Relaxed structures: ScInGaN3

One point defect at a time was put into ScInGaN3: In-on-Ga antisite (site 2 of 2); In vacancy (site 1 of 2); O interstitial. The perfect cell has 36 atoms. Its lattice was held, and the atoms relaxed.

ScInGaN3 (C2), relaxed in r2SCAN+D3(BJ)-ATM:
{"group": "C2", "cell": {"a": 5.454, "b": 9.568, "c": 5.398, "beta": 108.54}, "sites": [["Ga", "2a", 0, 0.9862, 0], ["Ga", "2b", 0, 0.8363, 0.5], ["In", "2b", 0, 0.1645, 0.5], ["In", "2b", 0, 0.5018, 0.5], ["N", "4c", 0.2332, 0.8387, 0.2499], ["N", "4c", 0.2359, 0.9956, 0.7643], ["N", "4c", 0.2444, 0.6738, 0.7503], ["Sc", "2a", 0, 0.3299, 0], ["Sc", "2a", 0, 0.6651, 0]]}

A neutral In-on-Ga antisite (site 2 of 2) in ScInGaN3 (C2), 36-atom cell, relaxed in r2SCAN:
36
Lattice="-0.9626 -4.7974 -5.1423 -0.9626 4.7974 -5.1423 7.2366 0 -5.0601" pbc="T T T"
Ga 4.418 -1.585 -12.789
In 4.405 1.57 -12.776
N 5.308 -3.112 -11.509
N 2.702 -1.548 -11.517
N -0.177 -0.001 -11.439
N 5.236 -0.04 -11.423
N 5.381 3.249 -11.434
Sc 0.828 -1.623 -10.237
Sc 6.254 -1.623 -10.223
Ga 3.541 -0.168 -10.23
Sc 6.248 1.594 -10.176
Sc 3.541 3.177 -10.23
N 1.773 -3.112 -8.951
N 1.845 -0.04 -9.036
N 4.553 4.763 -9.001
N 4.38 -1.548 -8.943
N 4.506 1.68 -8.921
In 2.667 -4.777 -7.683
Ga 2.663 -1.585 -7.671
In -0.077 -0.006 -7.7
In 2.677 1.57 -7.684
In 5.378 0.02 -7.634
N 3.539 -3.117 -6.396
N 0.929 -1.55 -6.404
N 3.491 -0.034 -6.316
N 0.879 1.562 -6.336
Ga 1.744 -0.075 -5.183
Sc 1.797 -3.203 -5.141
Sc 4.504 1.573 -5.087
Ga -0.936 4.722 -5.074
N 0.022 -0.001 -3.961
N -0.071 -3.236 -3.922
N 2.663 -1.549 -3.883
N -0.121 3.248 -3.853
In 0.885 -1.578 -2.557
In 0.885 1.59 -2.557

A neutral In-on-Ga antisite (site 2 of 2) in ScInGaN3 (C2), 36-atom cell, relaxed in PBEsol:
36
Lattice="-0.9573 -4.7795 -5.1195 -0.9573 4.7795 -5.1195 7.2277 0 -5.0434" pbc="T T T"
Ga 4.426 -1.557 -12.726
In 4.407 1.569 -12.73
N 5.309 -3.109 -11.452
N 2.71 -1.547 -11.466
N -0.164 -0.004 -11.385
N 5.25 -0.048 -11.388
N 5.379 3.233 -11.384
Sc 0.834 -1.614 -10.195
Sc 6.251 -1.614 -10.181
Ga 3.542 -0.098 -10.188
Sc 3.542 3.164 -10.188
Sc 6.248 1.591 -10.139
N 1.834 -0.048 -8.989
N 4.549 4.735 -8.967
N 1.775 -3.109 -8.925
N 4.374 -1.547 -8.911
N 4.485 1.637 -8.921
In 2.668 -4.76 -7.651
Ga 2.658 -1.557 -7.651
In -0.072 -0.006 -7.667
In 5.373 0.019 -7.606
In 2.678 1.569 -7.647
N 0.941 -1.553 -6.372
N 3.556 -3.142 -6.336
N 3.493 -0.044 -6.291
N 0.882 1.558 -6.298
Ga 1.752 -0.064 -5.151
Sc 1.793 -3.189 -5.118
Sc 4.499 1.577 -5.069
Ga -0.939 4.716 -5.063
N -0.069 -3.222 -3.916
N 2.662 -1.547 -3.873
N 0.021 -0.004 -3.949
N -0.127 3.226 -3.841
In 0.886 -1.574 -2.547
In 0.886 1.584 -2.547

A neutral In-on-Ga antisite (site 2 of 2) in ScInGaN3 (C2), 36-atom cell, relaxed in r2SCAN+D3(BJ)-ATM:
36
Lattice="-0.9598 -4.784 -5.1272 -0.9598 4.784 -5.1272 7.2201 0 -5.046" pbc="T T T"
Ga 4.411 -1.572 -12.75
In 4.396 1.569 -12.741
N 5.3 -3.111 -11.472
N 2.7 -1.545 -11.483
N -0.175 -0.003 -11.406
N 5.23 -0.044 -11.397
N 5.369 3.238 -11.402
Sc 0.827 -1.617 -10.207
Sc 6.241 -1.617 -10.194
Ga 3.534 -0.142 -10.2
Sc 3.534 3.169 -10.2
Sc 6.236 1.591 -10.148
N 1.838 -0.044 -9.004
N 4.544 4.745 -8.973
N 1.767 -3.111 -8.929
N 4.368 -1.545 -8.917
N 4.488 1.661 -8.906
In 2.661 -4.764 -7.66
Ga 2.656 -1.572 -7.651
In -0.076 -0.006 -7.677
In 2.671 1.569 -7.66
In 5.366 0.02 -7.613
N 3.539 -3.123 -6.367
N 0.932 -1.548 -6.386
N 3.484 -0.039 -6.3
N 0.878 1.557 -6.315
Ga 1.744 -0.069 -5.163
Sc 1.791 -3.193 -5.125
Sc 4.493 1.573 -5.073
Ga -0.937 4.715 -5.064
N -0.071 -3.227 -3.912
N 2.658 -1.546 -3.872
N 0.022 -0.003 -3.949
N -0.125 3.236 -3.842
In 0.883 -1.575 -2.55
In 0.883 1.586 -2.55

A neutral In vacancy (site 1 of 2) in ScInGaN3 (C2), 36-atom cell, spin-polarized, relaxed in r2SCAN:
35
Lattice="-0.9626 -4.7974 -5.1423 -0.9626 4.7974 -5.1423 7.2366 0 -5.0601" pbc="T T T"
Ga 4.495 -1.549 -12.765
N 2.71 -1.548 -11.517
N 5.273 -0.045 -11.466
N 2.65 1.593 -11.441
Ga 3.541 -0.04 -10.23
Sc 3.541 3.195 -10.23
N 1.809 -0.045 -8.994
N 4.431 1.593 -9.019
N 4.521 4.731 -9
N 1.899 -3.072 -8.917
N 4.372 -1.548 -8.943
In 2.63 -4.741 -7.653
In 5.418 -3.185 -7.66
Ga 2.587 -1.549 -7.695
In -0.077 -0.032 -7.7
In 5.415 0.056 -7.664
In 2.627 1.613 -7.657
N 0.987 -1.543 -6.363
N 6.479 -1.528 -6.389
N 6.146 1.725 -6.4
N 3.523 -0.066 -6.318
N 0.843 4.656 -6.287
N 0.927 1.478 -6.23
Sc -0.919 -1.697 -5.263
Sc 1.713 -3.236 -5.186
Ga 1.712 -0.094 -5.159
Sc -0.905 1.562 -5.071
Sc 4.504 1.597 -5.087
Ga -0.905 4.703 -5.098
Sc 1.726 3.101 -4.994
N -0.119 -3.319 -4.027
N -0.036 -0.141 -3.97
N -0.18 3.255 -3.894
N 2.528 -1.528 -3.786
Ga 0.885 -1.132 -2.557

A neutral In vacancy (site 1 of 2) in ScInGaN3 (C2), 36-atom cell, spin-polarized, relaxed in PBEsol (doubtful):
35
Lattice="-0.9573 -4.7795 -5.1195 -0.9573 4.7795 -5.1195 7.2277 0 -5.0434" pbc="T T T"
Ga 4.49 -1.578 -12.734
N 5.226 -3.093 -11.451
N 2.722 -1.538 -11.478
N 5.5 3.237 -11.474
N 5.261 -0.052 -11.403
N 2.629 1.624 -11.416
Ga 3.542 -0.09 -10.188
Sc 3.542 3.18 -10.188
N 1.823 -0.052 -8.973
N 4.455 1.624 -8.96
N 4.52 4.724 -8.975
N 1.858 -3.093 -8.925
N 4.362 -1.538 -8.898
In -0.072 -0.032 -7.667
In 2.617 -4.726 -7.627
In 5.406 -3.183 -7.629
Ga 2.594 -1.578 -7.643
In 5.425 0.054 -7.63
In 2.635 1.597 -7.628
N 0.991 -1.519 -6.321
N 3.522 -0.056 -6.282
N 0.835 4.645 -6.265
N 0.899 1.511 -6.239
Sc 1.721 -3.219 -5.168
Sc -0.919 -1.688 -5.249
Ga 1.719 -0.035 -5.092
Sc 4.499 1.573 -5.069
Ga -0.906 4.744 -5.122
Sc -0.907 1.56 -5.045
Sc 1.732 3.091 -4.965
N -0.085 -3.269 -3.975
N -0.022 -0.134 -3.949
N -0.177 3.261 -3.893
N 2.542 -1.542 -3.783
Ga 0.886 -1.207 -2.547

A neutral In vacancy (site 1 of 2) in ScInGaN3 (C2), 36-atom cell, spin-polarized, relaxed in r2SCAN+D3(BJ)-ATM:
35
Lattice="-0.9598 -4.784 -5.1272 -0.9598 4.784 -5.1272 7.2201 0 -5.046" pbc="T T T"
Ga 4.48 -1.556 -12.736
N 2.707 -1.544 -11.484
N 5.256 -0.049 -11.427
N 2.636 1.6 -11.419
Ga 3.534 -0.054 -10.2
Sc 3.534 3.186 -10.2
N 1.811 -0.049 -8.974
N 4.431 1.6 -8.981
N 4.512 4.722 -8.974
N 1.876 -3.082 -8.904
N 4.36 -1.544 -8.917
Ga 2.587 -1.556 -7.665
In -0.076 -0.032 -7.677
In 2.619 -4.732 -7.63
In 5.404 -3.18 -7.637
In 5.408 0.052 -7.644
In 2.623 1.604 -7.637
N 6.458 -1.531 -6.369
N 6.151 1.702 -6.369
N 0.987 -1.531 -6.344
N 3.516 -0.062 -6.3
N 0.833 4.648 -6.271
N 0.916 1.487 -6.227
Sc 1.712 -3.222 -5.169
Sc -0.915 -1.687 -5.244
Ga 1.714 -0.074 -5.13
Sc -0.905 1.562 -5.058
Sc 4.493 1.591 -5.073
Ga -0.907 4.71 -5.097
Sc 1.722 3.097 -4.983
N -0.109 -3.297 -4.001
N -0.026 -0.136 -3.956
N -0.18 3.253 -3.884
N 2.528 -1.531 -3.777
Ga 0.883 -1.159 -2.55

A neutral O interstitial in ScInGaN3 (C2), 36-atom cell, relaxed in r2SCAN:
37
Lattice="-0.9626 -4.7974 -5.1423 -0.9626 4.7974 -5.1423 7.2366 0 -5.0601" pbc="T T T"
Ga 5.331 -0.131 -15.185
In 4.415 1.562 -12.807
Ga 4.427 -1.55 -12.704
N 5.466 3.184 -11.461
N 5.263 -0.066 -11.442
N 2.651 1.524 -11.445
Sc 3.62 3.144 -10.295
Sc 6.213 -1.694 -10.206
Ga 3.528 0.013 -10.231
N 4.376 -1.582 -8.959
N 1.801 -0.056 -9.008
N 4.4 1.571 -9.026
N 4.544 4.706 -9.008
N 1.825 -3.025 -8.88
O 1.039 2.631 -8.461
Ga 2.634 -1.536 -7.759
In 2.681 -4.745 -7.677
In -0.076 -3.156 -7.696
In -0.094 0.04 -7.71
In 5.334 0.035 -7.664
In 2.696 1.494 -7.576
N 0.897 -1.6 -6.391
N 3.551 -0.115 -6.365
N 6.209 1.716 -6.43
N 3.617 3.199 -6.42
N 0.773 4.732 -6.364
N 0.904 1.422 -6.168
Ga 1.602 -0.12 -5.219
Sc 1.755 -3.214 -5.127
Sc -0.955 1.544 -5.101
Sc 4.496 1.56 -5.079
Sc 1.802 3.141 -5.103
N 2.746 -1.231 -4.138
N -0.176 -3.374 -4.039
N -0.141 3.187 -3.855
N 0 -0.108 -3.83
Ga 0.68 -1.242 -2.372

A neutral O interstitial in ScInGaN3 (C2), 36-atom cell, relaxed in PBEsol:
37
Lattice="-0.9573 -4.7795 -5.1195 -0.9573 4.7795 -5.1195 7.2277 0 -5.0434" pbc="T T T"
Ga 5.323 -0.105 -15.146
In 4.416 1.553 -12.754
Ga 4.423 -1.559 -12.68
N 2.663 -1.588 -11.505
N 5.262 -0.067 -11.386
N 2.648 1.533 -11.405
N 5.455 3.169 -11.407
Sc 3.622 3.128 -10.253
Sc 6.216 -1.685 -10.169
Ga 3.524 -0.02 -10.195
Sc 6.274 1.534 -10.119
N 1.81 -0.055 -8.976
N 4.413 1.594 -8.973
N 4.541 4.696 -8.977
N 1.821 -3.024 -8.86
N 4.37 -1.572 -8.928
O 1.049 2.616 -8.44
In -0.073 -3.148 -7.664
Ga 2.634 -1.542 -7.707
In -0.09 0.038 -7.68
In 2.682 -4.73 -7.648
In 5.33 0.029 -7.632
In 2.702 1.485 -7.542
N 0.904 -1.59 -6.364
N 6.213 1.693 -6.387
N 3.55 -0.109 -6.321
N 0.778 4.713 -6.333
N 0.895 1.439 -6.15
Ga 1.609 -0.095 -5.185
Sc 1.761 -3.206 -5.113
Sc 4.492 1.546 -5.058
Sc 1.794 3.131 -5.079
N 2.745 -1.235 -4.126
N -0.163 -3.343 -4.018
N 0.001 -0.109 -3.819
N -0.138 3.18 -3.844
Ga 0.677 -1.261 -2.358

A neutral O interstitial in ScInGaN3 (C2), 36-atom cell, relaxed in r2SCAN+D3(BJ)-ATM:
37
Lattice="-0.9598 -4.784 -5.1272 -0.9598 4.784 -5.1272 7.2201 0 -5.046" pbc="T T T"
Ga 5.318 -0.122 -15.15
In 4.405 1.557 -12.77
Ga 4.416 -1.552 -12.679
N 5.25 -0.066 -11.407
N 2.643 1.527 -11.417
N 5.451 3.175 -11.429
Sc 3.614 3.135 -10.264
Sc 6.202 -1.687 -10.178
Ga 3.518 0 -10.203
Sc 6.266 1.538 -10.133
N 1.8 -0.056 -8.983
N 4.395 1.575 -8.992
N 4.535 4.695 -8.982
N 1.818 -3.022 -8.858
N 4.365 -1.575 -8.933
O 1.04 2.621 -8.433
In 2.675 -4.734 -7.656
In -0.076 -3.149 -7.674
Ga 2.628 -1.539 -7.727
In -0.093 0.04 -7.688
In 5.323 0.031 -7.641
In 2.692 1.49 -7.555
N 0.898 -1.593 -6.375
N 6.199 1.704 -6.408
N 3.612 3.194 -6.399
N 3.541 -0.112 -6.341
N 0.77 4.719 -6.345
N 0.899 1.424 -6.153
Ga 1.604 -0.112 -5.202
Sc 1.753 -3.204 -5.112
Sc 4.486 1.554 -5.064
Sc 1.794 3.134 -5.087
N 2.741 -1.231 -4.127
N -0.173 -3.359 -4.024
N 0.002 -0.108 -3.821
N -0.141 3.181 -3.844
Ga 0.678 -1.246 -2.365
